Crystal record: CsIrO2 (P-3m1)

CsIrO2 was modelled from KIrS2 (P-3m1) by replacing K by Cs, then replacing S by O.

The geometry is from r2SCAN (our DFT code, 500 eV cutoff) under symmetry constraints. Values from the hybrid HSE06 (our DFT code), PBEsol (our DFT code) and the machine-learned potential SevenNet-l3i5 follow a separate relaxation.

Computing times, on virtual CPUs of a shared AMD EPYC server
Method | k-points | One run
r2SCAN (our DFT code) | 11×11×5 | 17 s on 1 CPU
PBEsol (our DFT code) | 11×11×5 | 16 s on 1 CPU
r2SCAN+D3(BJ)-ATM (our DFT code) | 11×11×5 | 11 s on 1 CPU
RS-DDH (our DFT code) | 6×6×3 | 23 s on 1 CPU
HSE06 (our DFT code) | 6×6×3 | 20 s on 1 CPU
SevenNet-l3i5 | n/a | under 1 s on 1 CPU
One run is the wall time to compute the 4-atom cell from scratch, at fixed geometry with those k-points, plus any analysis of its bands, orbitals and charges, which differs between methods. One run of RS-DDH (our DFT code) leaves out the run for its permittivity. Semilocal runs correct the energies, forces and stresses of HSE06 (our DFT code) for a coarse k-mesh, and a single run's time leaves them out.

Spin-orbit coupling is left out of the properties listed below, though the crystal holds Ir. The HSE06 k-mesh is coarse, which can put its gap about 0.05 eV off.

Trigonal, P-3m1 (No. 164), with a = 3.338 Å, c = 6.449 Å
O 2d (1/3, 2/3, 0.363)
Cs 1a (0, 0, 0)
Ir 1b (0, 0, 1/2)

At 0 K, r2SCAN finds no imaginary vibration at the zone centre.

Property | Method and value
Band gap (eV) | r2SCAN gives 1.50, HSE06 gives 2.33, PBEsol gives 1.09
Formation energy (eV/atom) | r2SCAN gives −0.838, HSE06 gives −0.727, PBEsol gives −0.756, SevenNet-l3i5 gives −0.615
Volume per atom (Å³) | r2SCAN gives 15.55, HSE06 gives 15.30, PBEsol gives 15.15, SevenNet-l3i5 gives 16.02
Mean static permittivity | r2SCAN gives 13.8, PBEsol gives 15.3
Bulk modulus (GPa) | HSE06 gives 125, PBEsol gives 123, SevenNet-l3i5 gives 150
Harmonic-mean electron mass (m_e) | r2SCAN gives 0.501, HSE06 gives 0.458, PBEsol gives 0.486
Mean electronic permittivity | r2SCAN gives 6.35, PBEsol gives 7.56
Shear modulus (GPa) | HSE06 gives 56, PBEsol gives 53, SevenNet-l3i5 gives 44
Highest TO phonon at Γ (cm⁻¹) | r2SCAN gives 486, HSE06 gives 517, PBEsol gives 485, SevenNet-l3i5 gives 521

In r2SCAN the gap is indirect; the valence edge is mainly Ir d; the conduction edge is mainly Cs d. AK13 in the program VASP disagrees on the harmonic-mean electron mass, giving 0.665 m_e.